Relaxed structures: SnSi2GeO8

A uniaxial stress strained SnSi2GeO8 along [010]. Positive strain is tensile. Indices refer to the conventional cell of the ordered crystal (C2). The atoms and the rest of the lattice relaxed, so that the only stress is the imposed one.

SnSi2GeO8 (C2), +1.2% uniaxial strain along [010], relaxed in PBEsol:
{"group": "C2", "cell": {"a": 7.121, "b": 7.206, "c": 7.24, "beta": 90.03}, "sites": [["Ge", "2b", 0, 0.3164, 0.5], ["O", "4c", 0.0425, 0.8223, 0.7707], ["O", "4c", 0.057, 0.1852, 0.6945], ["O", "4c", 0.1847, 0.4636, 0.4402], ["O", "4c", 0.2068, 0.5262, 0.0666], ["Si", "4c", 0.1812, 0.9996, 0.7385], ["Sn", "2a", 0, 0.6899, 0]]}

SnSi2GeO8 (C2), +2.4% uniaxial strain along [010], relaxed in PBEsol:
{"group": "C2", "cell": {"a": 7.105, "b": 7.292, "c": 7.232, "beta": 90.05}, "sites": [["Ge", "2b", 0, 0.3144, 0.5], ["O", "4c", 0.0424, 0.8249, 0.7721], ["O", "4c", 0.0583, 0.1834, 0.6935], ["O", "4c", 0.184, 0.4611, 0.4396], ["O", "4c", 0.2056, 0.528, 0.0667], ["Si", "4c", 0.1817, 0.9996, 0.7387], ["Sn", "2a", 0, 0.6915, 0]]}

SnSi2GeO8 (C2), +3.6% uniaxial strain along [010], relaxed in PBEsol:
{"group": "C2", "cell": {"a": 7.091, "b": 7.377, "c": 7.225, "beta": 90.06}, "sites": [["Ge", "2b", 0, 0.3125, 0.5], ["O", "4c", 0.0422, 0.8276, 0.7734], ["O", "4c", 0.0597, 0.1818, 0.6924], ["O", "4c", 0.1832, 0.4585, 0.439], ["O", "4c", 0.2045, 0.5298, 0.0669], ["Si", "4c", 0.1823, 0.9997, 0.7388], ["Sn", "2a", 0, 0.6931, 0]]}

SnSi2GeO8 (C2), +3.6% uniaxial strain along [010], other dimensions held, relaxed in PBEsol:
{"group": "C2", "cell": {"a": 7.137, "b": 7.377, "c": 7.248, "beta": 90.01}, "sites": [["Ge", "2b", 0, 0.3114, 0.5], ["O", "4c", 0.0448, 0.828, 0.7745], ["O", "4c", 0.0619, 0.1811, 0.6912], ["O", "4c", 0.1817, 0.4573, 0.4377], ["O", "4c", 0.2034, 0.5313, 0.0677], ["Si", "4c", 0.1842, 0.9997, 0.739], ["Sn", "2a", 0, 0.6938, 0]]}
